Crystal record: Hf3VO8 (Immm)

Hf3VO8 was built from TiO2 (P42/mnm) by replacing 75% of the Ti by Hf in an ordered pattern, then replacing Ti by V.

Method
The geometry is from PBEsol (VASP, 520 eV cutoff) under symmetry constraints. Values from the machine-learned potential PET-OMat-S follow a separate relaxation.

Computing times, on virtual CPUs of a shared server
Method | k-points | One run
PBEsol (VASP) | 7×7×7 | 3.7 min on 6 CPUs
PET-OMat-S | n/a | under 1 s on 1 CPU
One run is the wall time to compute the 12-atom cell from scratch, at fixed geometry with those k-points, plus any analysis of its bands, orbitals and charges, which differs between methods.

PBEsol often misses the gap of magnetic compounds like this one. The spins were started parallel, and another order may lie lower.

Structure
The crystal is orthorhombic (Immm). Its primitive cell in extended XYZ format, in Å:
12
Lattice="-3.124 -3.3481 3.353 -3.124 3.3481 3.353 -3.124 3.3481 -3.353" pbc="T T T"
O -4.782 3.348 1.276
O -4.59 0 4.629
O -3.124 1.318 0
O -3.124 -1.98 3.353
O -6.248 2.03 3.353
O -3.124 1.98 3.353
O -4.782 3.348 -1.276
O -4.59 0 2.077
Hf -3.124 3.348 0
Hf -1.562 0 0
Hf -4.686 0 0
V -3.124 0 3.353

Properties
Method | Formation energy (eV/atom) | Spin moment per atom (μB) | Volume per atom (Å³) | Bulk modulus (GPa)
PBEsol | −3.273 | 0.08 | 11.69 | n/a
PET-OMat-S | n/a | n/a | 12.13 | 207

It has no band gap in PBEsol, and the states at the Fermi level are mainly V d.

Stability
At 0 K, PET-OMat-S finds no imaginary vibration at the zone centre.